Relaxed structures: RuNiAl3

Biaxial strain was applied to RuNiAl3 in the (110) plane. Positive strain is tensile. The atoms and the rest of the lattice relaxed, so that the only stress is the imposed one.

RuNiAl3 (I4mm), -2% biaxial strain in the (110) plane, relaxed in PBE (VASP):
{"group": "Fmm2", "cell": {"a": 4.277, "b": 4.422, "c": 13.768}, "sites": [["Al", "4a", 0, 0, 0.0006], ["Al", "4a", 0, 0, 0.192], ["Al", "4a", 0, 0, 0.8048], ["Ni", "4a", 0, 0, 0.6059], ["Ru", "4a", 0, 0, 0.3967]]}

RuNiAl3 (I4mm), -1% biaxial strain in the (110) plane, relaxed in PBE (VASP):
{"group": "Fmm2", "cell": {"a": 4.32, "b": 4.392, "c": 13.909}, "sites": [["Al", "4a", 0, 0, 0.0004], ["Al", "4a", 0, 0, 0.1917], ["Al", "4a", 0, 0, 0.8053], ["Ni", "4a", 0, 0, 0.6058], ["Ru", "4a", 0, 0, 0.3968]]}

RuNiAl3 (I4mm), +1% biaxial strain in the (110) plane, relaxed in PBE (VASP):
{"group": "Fmm2", "cell": {"a": 4.336, "b": 4.408, "c": 14.19}, "sites": [["Al", "4a", 0, 0, 0.1934], ["Al", "4a", 0, 0, 0.8091], ["Al", "4a", 0, 0, 0], ["Ni", "4a", 0, 0, 0.3946], ["Ru", "4a", 0, 0, 0.6029]]}

RuNiAl3 (I4mm), +2% biaxial strain in the (110) plane, relaxed in PBE (VASP):
{"group": "Fmm2", "cell": {"a": 4.309, "b": 4.451, "c": 14.33}, "sites": [["Al", "4a", 0, 0, 0.0001], ["Al", "4a", 0, 0, 0.1928], ["Al", "4a", 0, 0, 0.8096], ["Ni", "4a", 0, 0, 0.3948], ["Ru", "4a", 0, 0, 0.6027]]}

RuNiAl3 (I4mm), +2% biaxial strain in the (110) plane, other dimensions held, relaxed in PBE (VASP):
{"group": "Fmm2", "cell": {"a": 4.364, "b": 4.451, "c": 14.33}, "sites": [["Al", "4a", 0, 0, 0.0003], ["Al", "4a", 0, 0, 0.1928], ["Al", "4a", 0, 0, 0.8094], ["Ni", "4a", 0, 0, 0.3946], ["Ru", "4a", 0, 0, 0.6029]]}
